Computed properties of V6WMo (P4/mmm)

The starting structure is a calculated one from the Open Quantum Materials Database.

Method
Structure relaxed by r2SCAN in our DFT code. Relaxed separately: PBEsol (our DFT code).

Computing times, on virtual CPUs of a shared AMD EPYC server
Method | k-points | One run
r2SCAN (our DFT code) | 9×9×6 | 55 s on 1 CPU
PBEsol (our DFT code) | 9×9×6 | 24 s on 1 CPU
rMS-RPBEl (VASP) | 9×9×6 | not given
LAK (VASP) | 9×9×6 | not given
HSE06 (our DFT code) | 7×7×5 | 1.8 min on 4 CPUs
One run is the wall time to compute the 8-atom cell from scratch, at fixed geometry with those k-points, plus any analysis of its bands, orbitals and charges, which differs between methods.

The resistivity is only the part that phonons cause in a perfect, ordered crystal, by the Boltzmann equation with harmonic phonons and no thermal expansion. In tests, half of 74 compounds measured 1.1 to 2 times r2SCAN's value, or 1.2 to 2.1 times PBEsol's, in part from their defects. A quarter measured more, carbides often several times as much, and a few about a third less than was computed. Spin-orbit coupling is left out, and can matter with W: in tests with Ta, W, Re, Ir and Pt, leaving it out put the resistivity 4 to 36% low. With a mean free path under about 3 nm a real metal's resistivity begins to saturate. That is left out, and may be why PBEsol puts titanium's and vanadium's about 25% high. Vanadium's is 60% high in r2SCAN, which makes its coupling too strong. The mean over directions is the inverse of the mean conductivity, and is near a polycrystal's value.

Structure
The crystal is tetragonal (P4/mmm). Its primitive cell in extended XYZ format, in Å:
8
Lattice="4.276 0 0 0 4.276 0 0 0 6.0535" pbc="T T T"
V 0 0 0
V 2.138 2.138 3.027
V 0 2.138 1.507
V 0 2.138 4.546
V 2.138 0 1.507
V 2.138 0 4.546
Mo 2.138 2.138 0
W 0 0 3.027

Properties
Method | Formation energy (eV/atom) | Volume per atom (Å³) | Resistivity from phonons at 300 K (mean over directions), in μΩ cm | Bulk modulus (GPa)
r2SCAN | −0.056 | 13.84 | 17.0 | n/a
PBEsol | −0.057 | 13.54 | 14.0 | 223

It has no band gap in r2SCAN, and the states at the Fermi level are mainly V d. It has none in HSE06 either.

Stability
At 0 K, r2SCAN finds no imaginary vibration in a supercell of 144 atoms.